Relaxed structures: CsI2Br

Films of CsI2Br with (001) faces were cut to different thicknesses. Each has the bulk's composition, and bare surfaces. The in-plane lattice was held at the bulk's, and all atoms relaxed.

The (001) surface of CsI2Br (Pnma), 4.8 Å film, relaxed in r2SCAN:
8
Lattice="10.9786 0 0 0 6.7205 0 0 0 17.5879" pbc="T T F"
I 6.217 5.04 6.241
I 3.957 5.04 7.909
Br 9.453 1.68 8.059
Cs 2.08 1.68 8.497
Cs 8.899 5.04 9.091
Br 1.526 5.04 9.529
I 7.022 1.68 9.679
I 4.762 1.68 11.347

The (001) surface of CsI2Br (Pnma), 4.8 Å film, relaxed in PBEsol:
8
Lattice="10.6681 0 0 0 6.5748 0 0 0 17.5879" pbc="T T F"
I 6.076 4.931 6.236
I 3.842 4.931 7.924
Br 9.182 1.644 8.036
Cs 2.046 1.644 8.515
Cs 8.622 4.931 9.073
Br 1.486 4.931 9.552
I 6.826 1.644 9.664
I 4.592 1.644 11.351

The (001) surface of CsI2Br (Pnma), 9.7 Å film, relaxed in r2SCAN:
16
Lattice="10.9786 0 0 0 6.7205 0 0 0 22.432" pbc="T T F"
I 6.3 5.04 6.354
Br 9.267 1.68 7.552
I 4.08 5.04 8.043
Cs 1.851 1.68 8.433
I 6.989 1.68 9.217
Cs 8.986 5.04 9.405
Br 1.687 5.04 9.789
I 4.754 1.68 11.006
I 10.243 1.68 11.426
Br 7.176 5.04 12.643
Cs 3.497 5.04 13.027
I 1.5 1.68 13.215
Cs 7.34 1.68 13.999
I 9.569 5.04 14.39
Br 3.778 1.68 14.88
I 0.811 5.04 16.078

The (001) surface of CsI2Br (Pnma), 9.7 Å film, relaxed in PBEsol:
16
Lattice="10.6681 0 0 0 6.5748 0 0 0 22.432" pbc="T T F"
I 6.164 4.931 6.437
Br 9.012 1.644 7.577
I 3.962 4.931 8.142
Cs 1.812 1.644 8.479
I 6.787 1.644 9.267
Cs 8.723 4.931 9.386
Br 1.64 4.931 9.86
I 4.572 1.644 11.064
I 9.906 1.644 11.368
Br 6.974 4.931 12.572
Cs 3.389 4.931 13.046
I 1.452 1.644 13.165
Cs 7.146 1.644 13.953
I 9.296 4.931 14.29
Br 3.678 1.644 14.855
I 0.83 4.931 15.995

The (001) surface of CsI2Br (Pnma), 9.7 Å film, relaxed in HSE06:
16
Lattice="11.103 0 0 0 6.8714 0 0 0 22.432" pbc="T T F"
I 6.3 5.154 6.299
Br 9.405 1.718 7.583
I 4.065 5.154 7.91
Cs 1.86 1.718 8.463
I 7.141 1.718 9.195
Cs 9.079 5.154 9.461
Br 1.677 5.154 9.661
I 4.883 1.718 10.925
I 10.435 1.718 11.507
Br 7.229 5.154 12.771
Cs 3.528 5.154 12.971
I 1.59 1.718 13.237
Cs 7.411 1.718 13.969
I 9.616 5.154 14.522
Br 3.854 1.718 14.849
I 0.749 5.154 16.133

The (001) surface of CsI2Br (Pnma), 14.5 Å film, relaxed in r2SCAN:
24
Lattice="10.9786 0 0 0 6.7205 0 0 0 27.2761" pbc="T T F"
I 6.234 5.04 6.297
Br 9.282 1.68 7.442
I 4.055 5.04 8.038
Cs 1.862 1.68 8.526
I 7.038 1.68 9.153
Cs 9.029 5.04 9.232
Br 1.697 5.04 9.833
I 4.864 1.68 11.017
I 10.102 1.68 11.385
Br 7.298 5.04 12.449
Cs 3.639 5.04 13.005
I 1.383 1.68 13.101
I 9.595 5.04 14.175
Cs 7.339 1.68 14.271
Br 3.681 1.68 14.827
I 0.877 5.04 15.891
I 6.115 5.04 16.259
Br 9.282 1.68 17.443
Cs 1.949 1.68 18.044
I 3.94 5.04 18.123
Cs 9.116 5.04 18.75
I 6.923 1.68 19.238
Br 1.697 5.04 19.834
I 4.744 1.68 20.979
